Relaxed structures: TiMoH

A uniaxial stress strained TiMoH along [001]. Positive strain is tensile. Indices refer to the conventional cell of the ordered crystal (Cm). The atoms and the rest of the lattice relaxed, so that the only stress is the imposed one.

TiMoH (Cm), -1% uniaxial strain along [001], relaxed in PBEsol (GPAW):
{"group": "Cm", "cell": {"a": 4.773, "b": 3.096, "c": 4.514, "beta": 96.82}, "sites": [["H", "2a", 0.4885, 0.5, 0.9825], ["Mo", "2a", 0.2732, 0, 0.7432], ["Ti", "2a", 0.2383, 0.5, 0.2743]]}

TiMoH (Cm), -2% uniaxial strain along [001], relaxed in PBEsol (GPAW):
{"group": "Cm", "cell": {"a": 4.799, "b": 3.105, "c": 4.468, "beta": 96.7}, "sites": [["H", "2a", 0.4842, 0.5, 0.9772], ["Mo", "2a", 0.2746, 0, 0.7462], ["Ti", "2a", 0.2412, 0.5, 0.2766]]}

TiMoH (Cm), -3% uniaxial strain along [001], relaxed in PBEsol (GPAW):
{"group": "Cm", "cell": {"a": 4.824, "b": 3.126, "c": 4.423, "beta": 95.92}, "sites": [["H", "2a", 0.4713, 0.5, 0.962], ["Mo", "2a", 0.2781, 0, 0.7545], ["Ti", "2a", 0.2506, 0.5, 0.2835]]}

TiMoH (Cm), -3% uniaxial strain along [001], other dimensions held, relaxed in PBEsol (GPAW):
{"group": "Cm", "cell": {"a": 4.745, "b": 3.086, "c": 4.423, "beta": 96.7}, "sites": [["H", "2a", 0.493, 0.5, 0.988], ["Mo", "2a", 0.2715, 0, 0.7408], ["Ti", "2a", 0.2354, 0.5, 0.2712]]}
